Relaxed structures: TiPtNi2Si4

In TiPtNi2Si4, every Ni atom was replaced by Co, Pd or Ir. Each began in the structure of TiPtNi2Si4, and the atoms and the lattice relaxed within its symmetry.

TiPtCo2Si4 (Pm), relaxed in PBEsol (VASP):
{"group": "Pm", "cell": {"a": 5.254, "b": 3.573, "c": 5.733, "beta": 90.78}, "sites": [["Co", "1a", 0.0121, 0, 0.8002], ["Co", "1b", 0.9962, 0.5, 0.2029], ["Pt", "1a", 0.5113, 0, 0.6912], ["Si", "1a", 0.1363, 0, 0.4081], ["Si", "1a", 0.7214, 0, 0.0883], ["Si", "1b", 0.2819, 0.5, 0.9004], ["Si", "1b", 0.8614, 0.5, 0.5962], ["Ti", "1b", 0.4793, 0.5, 0.3129]]}

TiPtPd2Si4 (Pm), relaxed in PBEsol (VASP):
{"group": "Pm", "cell": {"a": 5.821, "b": 3.101, "c": 6.486, "beta": 90.42}, "sites": [["Pd", "1a", 0.0077, 0, 0.8108], ["Pd", "1b", 0.9961, 0.5, 0.1947], ["Pt", "1a", 0.5052, 0, 0.6845], ["Si", "1a", 0.1688, 0, 0.4505], ["Si", "1a", 0.6764, 0, 0.047], ["Si", "1b", 0.3332, 0.5, 0.9415], ["Si", "1b", 0.8209, 0.5, 0.5636], ["Ti", "1b", 0.4918, 0.5, 0.3074]]}

TiPtPd2Si4 (Pm), held on the lattice of TiPtNi2Si4, relaxed in PBEsol (VASP):
{"group": "Pm", "cell": {"a": 5.279, "b": 3.534, "c": 5.812, "beta": 90.8}, "sites": [["Pd", "1a", 0.8025, 0, 0.9942], ["Pd", "1b", 0.1937, 0.5, 0.0029], ["Pt", "1a", 0.7397, 0, 0.5184], ["Si", "1a", 0.1417, 0, 0.7299], ["Si", "1a", 0.4119, 0, 0.201], ["Si", "1b", 0.5882, 0.5, 0.7979], ["Si", "1b", 0.848, 0.5, 0.2737], ["Ti", "1b", 0.2742, 0.5, 0.482]]}
